Relaxed structures: SmRhO3

Films of SmRhO3 with (100) faces were cut to different thicknesses. Each has the bulk's composition, and bare surfaces. The in-plane lattice was held at the bulk's, and all atoms relaxed.

The (100) surface of SmRhO3 (Pnma), 5.7 Å film, spin-polarized, relaxed in PBEsol:
20
Lattice="7.6588 0 0 0 5.3178 0 0 0 18.0869" pbc="T T F"
O 3.93 3.667 6.59
O 7.558 3.667 6.59
Sm 1.915 2.777 7.242
O 5.744 0.412 7.346
Sm 5.744 2.691 7.631
Rh 3.879 5.209 7.755
Rh 7.609 5.209 7.755
O 1.915 4.791 8.167
O 0.272 1.742 8.505
O 3.558 1.742 8.505
O 4.101 4.401 9.582
O 7.387 4.401 9.582
O 5.744 2.132 9.92
Rh 0.05 2.55 10.332
Rh 3.78 2.55 10.332
Sm 1.915 0.033 10.456
O 1.915 3.071 10.741
Sm 5.744 0.118 10.845
O 0.101 1.009 11.496
O 3.729 1.009 11.496

The (100) surface of SmRhO3 (Pnma), 8.6 Å film, spin-polarized, relaxed in PBEsol:
30
Lattice="7.6588 0 0 0 5.3178 0 0 0 20.9443" pbc="T T F"
O 3.988 3.51 6.634
O 7.501 3.51 6.634
O 5.744 0.39 7.345
Sm 1.915 2.588 7.276
Rh 3.9 5.148 7.66
Rh 7.589 5.148 7.66
Sm 5.744 2.624 7.781
O 1.915 4.705 7.906
O 0.391 1.644 8.716
O 3.438 1.644 8.716
O 4.129 4.37 9.48
O 7.36 4.37 9.48
Sm 1.915 0.099 10.081
O 5.744 2.108 10.109
Rh 0 2.659 10.472
Rh 3.829 2.659 10.472
O 1.915 3.21 10.836
Sm 5.744 5.218 10.863
O 0.299 0.947 11.464
O 3.53 0.947 11.464
O 4.22 3.674 12.228
O 7.268 3.674 12.228
O 5.744 0.613 13.038
Sm 1.915 2.693 13.164
Rh 0.07 0.17 13.284
Rh 3.759 0.17 13.284
O 1.915 4.928 13.599
Sm 5.744 2.73 13.668
O 0.158 1.808 14.31
O 3.671 1.808 14.31

The (100) surface of SmRhO3 (Pnma), 11.4 Å film, spin-polarized, relaxed in PBEsol:
40
Lattice="7.6588 0 0 0 5.3178 0 0 0 23.8017" pbc="T T F"
O 3.985 3.544 6.632
O 7.503 3.544 6.632
O 5.744 0.417 7.335
Sm 1.915 2.645 7.275
Rh 3.906 5.178 7.667
Rh 7.582 5.178 7.667
Sm 5.744 2.656 7.766
O 1.915 4.756 7.908
O 0.38 1.674 8.704
O 3.449 1.674 8.704
O 4.153 4.429 9.501
O 7.335 4.429 9.501
Sm 1.915 0.196 10.081
O 5.744 2.122 10.098
Rh 3.842 2.696 10.428
Rh 7.646 2.696 10.428
O 1.915 3.29 10.655
Sm 5.744 5.279 10.936
O 0.41 1.046 11.614
O 3.42 1.046 11.614
O 4.239 3.705 12.187
O 7.249 3.705 12.187
Sm 1.915 2.621 12.865
O 5.744 0.631 13.147
Rh 0.013 0.037 13.374
Rh 3.817 0.037 13.374
Sm 5.744 2.855 13.721
O 1.915 4.781 13.703
O 0.324 1.77 14.301
O 3.506 1.77 14.301
O 4.21 4.333 15.098
O 7.279 4.333 15.098
O 5.744 2.097 15.894
Sm 1.915 5.315 16.035
Rh 0.077 2.519 16.135
Rh 3.752 2.519 16.135
O 1.915 3.076 16.467
Sm 5.744 5.304 16.527
O 0.156 0.885 17.169
O 3.673 0.885 17.169
